HgGaAlO4 (R3m)

The starting structure is that of InGaZnO4 (R3m), with Zn replaced by Hg and In replaced by Al.

We optimised the atoms and lattice with plane-wave PBEsol in VASP, keeping the symmetry. For comparison we relaxed it with the machine-learned potential MACE-MPA-0.

Computing times, on virtual CPUs of a shared server
Method | k-points | One run
PBEsol (VASP) | 10×10×10 | 2.7 min on 1 CPU
MACE-MPA-0 | n/a | under 1 s on 1 CPU
One run is the wall time to compute the 7-atom cell from scratch, at fixed geometry with those k-points, plus any analysis of its bands, orbitals and charges, which differs between methods.

Spin-orbit coupling is left out of the properties listed below, though the crystal holds Hg.

Property | PBEsol | MACE-MPA-0
Band gap (eV) | 0.50 | n/a
Formation energy (eV/atom) | −1.726 | −1.758
Volume per atom (Å³) | 11.40 | 11.82
Bulk modulus (GPa) | 170 | 154
Harmonic-mean electron mass (m_e) | 0.182 | n/a
Shear modulus (GPa) | 37 | 33
Highest TO phonon at Γ (cm⁻¹) | 670 | 633

In PBEsol the gap is direct; the valence edge is mainly O p; the conduction edge is mainly O p, O s and Hg s.

At 0 K, PBEsol finds no imaginary vibration at the zone centre.

The crystal is trigonal (R3m). Its primitive cell in POSCAR format:
HgGaAlO4
1.0
1.5691 2.7177 0
-1.5691 2.7177 0
0 -1.8118 9.3557
O Al Ga Hg
4 1 1 1
Direct
0.3088 0.3088 0.9265
0.7055 0.7055 0.1164
0.1078 0.1078 0.3234
0.8509 0.8509 0.5527
0.0107 0.0107 0.032
0.7835 0.7835 0.3505
0.2328 0.2328 0.6984

Al has 6 O at 1.98 to 2.06 Å; Ga has 5 O at 1.83 to 2.19 Å; Hg has 4 O at 2.13 to 2.27 Å.